Relaxed structures: HfZrTi2O8

One point defect at a time was put into HfZrTi2O8: O vacancy (site 1 of 8); O vacancy (site 2 of 8). The perfect cell has 36 atoms. Its lattice was held, and the atoms relaxed.

HfZrTi2O8 (Cm), relaxed in PBEsol:
{"group": "Cm", "cell": {"a": 10.817, "b": 3.881, "c": 7.756, "beta": 111.11}, "sites": [["Hf", "2a", 0.0097, 0, 0.5046], ["O", "2a", 0.027, 0.5, 0.015], ["O", "2a", 0.0637, 0.5, 0.5302], ["O", "2a", 0.1852, 0, 0.0941], ["O", "2a", 0.2215, 0, 0.6092], ["O", "2a", 0.2943, 0.5, 0.8913], ["O", "2a", 0.2987, 0.5, 0.4048], ["O", "2a", 0.4534, 0.5, 0.2219], ["O", "2a", 0.4562, 0.5, 0.7333], ["Ti", "2a", 0.2602, 0.5, 0.6284], ["Ti", "2a", 0.4896, 0.5, 0.9965], ["Zr", "2a", 0.2405, 0.5, 0.1207]]}

A neutral O vacancy (site 1 of 8) in HfZrTi2O8 (Cm), 36-atom cell, spin-polarized, relaxed in PBEsol:
35
Lattice="-2.8458 0 7.2146 5.4083 -5.822 0.0393 5.4083 5.822 0.0393" pbc="T T T"
Ti 0.07 0 0.043
Ti 5.558 -2.105 0.094
Ti 5.558 2.105 0.094
O 7.357 -1.979 0.844
O 1.9 0 0.797
O 7.357 1.979 0.844
O 5.123 -1.851 1.949
O -0.313 0 1.918
O 5.123 1.851 1.949
Ti 6.956 -1.945 2.749
Ti 1.54 0 2.688
Ti 6.956 1.945 2.749
O 1.895 -1.941 2.845
O 1.895 1.941 2.845
O 7.314 0 2.892
O 3.393 -3.871 3.446
O 3.373 0 3.422
O 3.393 3.871 3.446
Hf 3.892 -1.929 3.608
Hf 9.296 0 3.642
Hf 3.892 1.929 3.608
O 0.47 0 4.305
O 5.876 -1.991 4.352
O 5.876 1.991 4.352
O -1.721 0 5.612
O 3.687 -1.851 5.67
O 3.687 1.851 5.67
Zr 0.233 0 6.33
Zr 5.704 -1.959 6.389
Zr 5.704 1.959 6.389
O 0.884 -1.887 6.57
O 6.196 0 6.557
O 0.884 1.887 6.57
O 2.305 -3.911 7.133
O 2.305 3.911 7.133

A neutral O vacancy (site 2 of 8) in HfZrTi2O8 (Cm), 36-atom cell, relaxed in PBEsol:
35
Lattice="-2.8458 0 7.2146 5.4083 -5.822 0.0393 5.4083 5.822 0.0393" pbc="T T T"
Ti 0.043 0 0.037
Ti 5.498 -1.933 0.065
Ti 5.498 1.933 0.065
O 7.311 -1.908 0.834
O 7.311 1.908 0.834
O -0.234 0 1.917
O 5.142 -1.958 1.968
O 5.142 1.958 1.968
Ti 6.959 -1.93 2.726
Ti 1.573 0 2.707
Ti 6.959 1.93 2.726
O 1.946 -1.929 2.756
O 1.946 1.929 2.756
O 7.315 0 2.905
O 3.397 -3.894 3.433
O 3.446 0 3.357
O 3.397 3.894 3.433
Hf 3.908 -1.948 3.6
Hf 3.908 1.948 3.6
Hf 9.346 0 3.678
O 5.904 -2.004 4.347
O 0.488 0 4.332
O 5.904 2.004 4.347
O 3.674 -1.937 5.643
O 3.674 1.937 5.643
O -1.682 0 5.681
Zr 5.696 -1.948 6.395
Zr 0.292 0 6.363
Zr 5.696 1.948 6.395
O 6.157 0 6.576
O 0.757 -1.924 6.692
O 0.757 1.924 6.692
O 2.29 -3.88 7.117
O 2.309 0 7.145
O 2.29 3.88 7.117
